Relaxed structures: InGa2As2Sb

Films of InGa2As2Sb with (100) faces were cut to different thicknesses. Each has the bulk's composition, and bare surfaces. Indices refer to the conventional cell of the ordered crystal (I-4m2). The in-plane lattice was held at the bulk's, and all atoms relaxed.

The (100) surface of InGa2As2Sb (I-4m2), 4.2 Å film, relaxed in r2SCAN:
12
Lattice="4.2217 0 0 0 17.9415 0 0 0 15.1061" pbc="T T F"
As 0 10.502 5.943
Sb 0 4.029 6.118
As 0 16.182 6.721
In 2.111 9.305 6.881
Ga 2.111 3.109 7.367
Ga 0 6.212 7.539
Ga 2.111 15.183 7.567
Ga 0 12.08 7.739
In 0 0.335 8.225
As 2.111 7.211 8.386
Sb 2.111 12.999 8.988
As 2.111 1.531 9.164

The (100) surface of InGa2As2Sb (I-4m2), 4.2 Å film, relaxed in PBEsol:
12
Lattice="4.2122 0 0 0 17.8727 0 0 0 15.1061" pbc="T T F"
As 0 10.452 5.915
Sb 0 4.002 6.128
As 0 16.126 6.708
In 2.106 9.275 6.885
Ga 2.106 3.101 7.393
Ga 0 6.194 7.536
Ga 2.106 15.131 7.57
Ga 0 12.037 7.713
In 0 0.339 8.222
As 2.106 7.19 8.398
Sb 2.106 12.938 8.978
As 2.106 1.516 9.192

The (100) surface of InGa2As2Sb (I-4m2), 6.3 Å film, relaxed in r2SCAN:
18
Lattice="4.2217 0 0 0 17.9415 0 0 0 17.2122" pbc="T T F"
Sb 0 4.498 6.192
As 0 16.422 6.243
As 0 10.567 6.33
Ga 2.111 3.162 6.936
In 2.111 9.147 6.866
Ga 2.111 15.259 6.86
As 2.111 1.378 8.606
Ga 0 5.733 8.606
As 2.111 7.147 8.606
Ga 0 11.612 8.606
Sb 2.111 13.25 8.606
In 0 17.7 8.606
Ga 2.111 3.162 10.276
In 2.111 9.147 10.346
Ga 2.111 15.259 10.352
As 0 10.567 10.883
Sb 0 4.498 11.02
As 0 16.422 10.969

The (100) surface of InGa2As2Sb (I-4m2), 6.3 Å film, relaxed in PBEsol:
18
Lattice="4.2122 0 0 0 17.8727 0 0 0 17.2122" pbc="T T F"
Sb 0 4.493 6.194
As 0 16.367 6.242
As 0 10.535 6.324
In 2.106 9.118 6.885
Ga 2.106 15.205 6.881
Ga 2.106 3.159 6.954
As 2.106 1.357 8.606
Ga 0 5.696 8.606
As 2.106 7.112 8.606
Ga 0 11.545 8.606
Sb 2.106 13.185 8.606
In 0 17.612 8.606
Ga 2.106 3.159 10.258
In 2.106 9.118 10.328
Ga 2.106 15.205 10.331
As 0 10.535 10.888
Sb 0 4.493 11.018
As 0 16.367 10.97

The (100) surface of InGa2As2Sb (I-4m2), 8.4 Å film, relaxed in r2SCAN:
24
Lattice="4.2217 0 0 0 17.9415 0 0 0 19.3183" pbc="T T F"
Sb 0 4.367 6.226
As 0 10.563 6.221
As 0 16.544 6.239
In 2.111 9.224 6.944
Ga 2.111 15.4 6.89
Ga 2.111 3.149 7.165
Ga 0 11.782 8.36
Ga 0 5.82 8.473
As 2.111 7.193 8.584
Sb 2.111 13.365 8.557
In 0 17.789 8.587
As 2.111 1.424 8.861
As 0 10.395 10.457
In 2.111 8.818 10.732
As 0 16.164 10.734
Sb 0 4.394 10.761
Ga 2.111 14.79 10.846
Ga 2.111 2.811 10.959
Ga 0 12.119 12.154
In 0 0.253 12.374
Ga 0 6.429 12.429
As 2.111 1.592 13.097
As 2.111 7.574 13.079
Sb 2.111 13.338 13.092

The (100) surface of InGa2As2Sb (I-4m2), 8.4 Å film, relaxed in PBEsol:
24
Lattice="4.2122 0 0 0 17.8727 0 0 0 19.3183" pbc="T T F"
Sb 0 4.344 6.224
As 0 10.524 6.214
As 0 16.499 6.249
Ga 2.106 15.357 6.92
In 2.106 9.199 6.973
Ga 2.106 3.141 7.19
Ga 0 11.735 8.353
Ga 0 5.785 8.466
As 2.106 7.154 8.584
Sb 2.106 13.312 8.569
In 0 17.713 8.602
As 2.106 1.41 8.882
As 0 10.347 10.437
Sb 0 4.376 10.75
In 2.106 8.777 10.716
As 0 16.09 10.734
Ga 2.106 14.721 10.852
Ga 2.106 2.799 10.966
Ga 0 12.078 12.128
In 0 0.262 12.345
Ga 0 6.421 12.398
As 2.106 1.587 13.105
As 2.106 7.562 13.07
Sb 2.106 13.281 13.094

The (100) surface of InGa2As2Sb (I-4m2), 10.5 Å film, relaxed in r2SCAN:
30
Lattice="4.2217 0 0 0 17.9415 0 0 0 21.4244" pbc="T T F"
Sb 0 4.491 6.169
As 0 16.473 6.22
As 0 10.657 6.376
Ga 2.111 15.34 6.878
Ga 2.111 3.237 7.049
In 2.111 9.286 6.978
Ga 0 5.86 8.473
In 0 17.808 8.525
As 2.111 7.223 8.564
Ga 0 11.762 8.591
Sb 2.111 13.347 8.592
As 2.111 1.442 8.671
Ga 2.111 2.83 10.712
Sb 0 4.408 10.712
In 2.111 8.804 10.712
As 0 10.425 10.712
Ga 2.111 14.936 10.712
As 0 16.297 10.712
As 2.111 1.442 12.753
Ga 0 11.762 12.834
Sb 2.111 13.347 12.832
As 2.111 7.223 12.86
In 0 17.808 12.9
Ga 0 5.86 12.951
Ga 2.111 3.237 14.375
In 2.111 9.286 14.446
Ga 2.111 15.34 14.547
As 0 10.657 15.048
As 0 16.473 15.204
Sb 0 4.491 15.255

The (100) surface of InGa2As2Sb (I-4m2), 10.5 Å film, relaxed in PBEsol:
30
Lattice="4.2122 0 0 0 17.8727 0 0 0 21.4244" pbc="T T F"
Sb 0 4.483 6.175
As 0 16.416 6.227
As 0 10.625 6.384
Ga 2.106 15.288 6.905
In 2.106 9.261 7.014
Ga 2.106 3.238 7.072
Ga 0 5.83 8.479
In 0 17.732 8.531
As 2.106 7.188 8.572
Ga 0 11.709 8.602
Sb 2.106 13.289 8.603
As 2.106 1.427 8.676
Ga 2.106 2.814 10.712
Sb 0 4.387 10.712
In 2.106 8.764 10.712
As 0 10.377 10.712
Ga 2.106 14.88 10.712
As 0 16.234 10.712
As 2.106 1.427 12.748
Ga 0 11.709 12.822
Sb 2.106 13.289 12.822
Ga 0 5.83 12.945
As 2.106 7.188 12.852
In 0 17.732 12.894
Ga 2.106 3.238 14.353
In 2.106 9.261 14.411
Ga 2.106 15.288 14.52
As 0 10.625 15.041
Sb 0 4.483 15.249
As 0 16.416 15.198
